Relaxed structures: Sr2RuSnO6

In Sr2RuSnO6, every Ru atom was replaced by Ti, Nb, Hf or Ta. Each began in the structure of Sr2RuSnO6, and the atoms and the lattice relaxed within its symmetry.

Sr2NbSnO6 (P4/mmm), unstable to distortion according to a learned potential, relaxed in PBE (VASP):
{"group": "P4/mmm", "cell": {"a": 4.105, "c": 8.278}, "sites": [["Nb", "1a", 0, 0, 0], ["O", "2e", 0, 0.5, 0.5], ["O", "2f", 0, 0.5, 0], ["O", "2g", 0, 0, 0.2419], ["Sn", "1b", 0, 0, 0.5], ["Sr", "2h", 0.5, 0.5, 0.2517]]}

Sr2TaSnO6 (P4/mmm), unstable to distortion according to a learned potential, relaxed in PBE (VASP):
{"group": "P4/mmm", "cell": {"a": 4.134, "c": 8.357}, "sites": [["O", "2e", 0, 0.5, 0.5], ["O", "2f", 0, 0.5, 0], ["O", "2g", 0, 0, 0.235], ["Sn", "1b", 0, 0, 0.5], ["Sr", "2h", 0.5, 0.5, 0.258], ["Ta", "1a", 0, 0, 0]]}
